Relaxed structures: Ti7Ga2O6

In Ti7Ga2O6, every Ti atom was replaced by V, Mn, Sn or Hf. Each began in the structure of Ti7Ga2O6, and the atoms and the lattice relaxed within its symmetry.

Ti7Ga2O6 (C2/m), relaxed in PBEsol:
{"group": "C2/m", "cell": {"a": 17.166, "b": 2.937, "c": 7.18, "beta": 105.95}, "sites": [["Ga", "4i", 0.0622, 0, 0.6876], ["O", "4i", 0.0819, 0.5, 0.1175], ["O", "4i", 0.1891, 0.5, 0.4574], ["O", "4i", 0.2332, 0, 0.1477], ["Ti", "2a", 0, 0, 0], ["Ti", "4i", 0.0741, 0.5, 0.3795], ["Ti", "4i", 0.1624, 0.5, 0.9631], ["Ti", "4i", 0.2108, 0, 0.6557]]}

V7Ga2O6 (C2/m), relaxed in PBEsol:
{"group": "C2/m", "cell": {"a": 16.973, "b": 2.666, "c": 7.113, "beta": 104.99}, "sites": [["Ga", "4i", 0.059, 0, 0.6812], ["O", "4i", 0.0883, 0.5, 0.1154], ["O", "4i", 0.1894, 0.5, 0.4464], ["O", "4i", 0.2367, 0, 0.1426], ["V", "2a", 0, 0, 0], ["V", "4i", 0.0757, 0.5, 0.3645], ["V", "4i", 0.1619, 0.5, 0.9518], ["V", "4i", 0.2065, 0, 0.6537]]}

Mn7Ga2O6 (C2/m), spin-polarized, relaxed in PBEsol:
{"group": "C2/m", "cell": {"a": 16.765, "b": 2.843, "c": 7.066, "beta": 104.33}, "sites": [["Ga", "4i", 0.066, 0, 0.6966], ["Mn", "2a", 0, 0, 0], ["Mn", "4i", 0.0639, 0.5, 0.3853], ["Mn", "4i", 0.1603, 0.5, 0.9723], ["Mn", "4i", 0.2107, 0, 0.6496], ["O", "4i", 0.0749, 0.5, 0.1131], ["O", "4i", 0.1819, 0.5, 0.465], ["O", "4i", 0.2474, 0, 0.1611]]}

Sn7Ga2O6 (C2/m), unstable to distortion according to a learned potential, relaxed in PBEsol:
{"group": "C2/m", "cell": {"a": 19.302, "b": 3.319, "c": 8.39, "beta": 100.1}, "sites": [["Ga", "4i", 0.0693, 0, 0.7238], ["O", "4i", 0.0812, 0.5, 0.1353], ["O", "4i", 0.1901, 0.5, 0.4653], ["O", "4i", 0.2171, 0, 0.1194], ["Sn", "2a", 0, 0, 0], ["Sn", "4i", 0.072, 0.5, 0.3856], ["Sn", "4i", 0.1635, 0.5, 0.993], ["Sn", "4i", 0.2154, 0, 0.6492]]}

Hf7Ga2O6 (C2/m), relaxed in PBEsol:
{"group": "C2/m", "cell": {"a": 18.058, "b": 3.162, "c": 7.595, "beta": 105.92}, "sites": [["Ga", "4i", 0.0643, 0, 0.6976], ["Hf", "2a", 0, 0, 0], ["Hf", "4i", 0.0702, 0.5, 0.3899], ["Hf", "4i", 0.1599, 0.5, 0.9616], ["Hf", "4i", 0.2103, 0, 0.6534], ["O", "4i", 0.0807, 0.5, 0.1236], ["O", "4i", 0.19, 0.5, 0.4573], ["O", "4i", 0.2323, 0, 0.1511]]}

V7Ga2O6 (C2/m), held on the lattice of Ti7Ga2O6, spin-polarized, relaxed in r2SCAN:
{"group": "C2/m", "cell": {"a": 17.243, "b": 2.961, "c": 7.216, "beta": 105.82}, "sites": [["Ga", "4i", 0.0619, 0, 0.6846], ["O", "4i", 0.0779, 0.5, 0.1122], ["O", "4i", 0.1883, 0.5, 0.4581], ["O", "4i", 0.2376, 0, 0.1446], ["V", "2a", 0, 0, 0], ["V", "4i", 0.0737, 0.5, 0.3757], ["V", "4i", 0.1644, 0.5, 0.9746], ["V", "4i", 0.2119, 0, 0.6461]]}

V7Ga2O6 (C2/m), held on the lattice of Ti7Ga2O6, spin-polarized, relaxed in PBEsol (doubtful):
{"group": "C2/m", "cell": {"a": 17.166, "b": 2.937, "c": 7.18, "beta": 105.95}, "sites": [["Ga", "4i", 0.0593, 0, 0.6808], ["O", "4i", 0.0825, 0.5, 0.1123], ["O", "4i", 0.1886, 0.5, 0.4628], ["O", "4i", 0.235, 0, 0.1392], ["V", "2a", 0, 0, 0], ["V", "4i", 0.075, 0.5, 0.3697], ["V", "4i", 0.163, 0.5, 0.9542], ["V", "4i", 0.2094, 0, 0.6578]]}
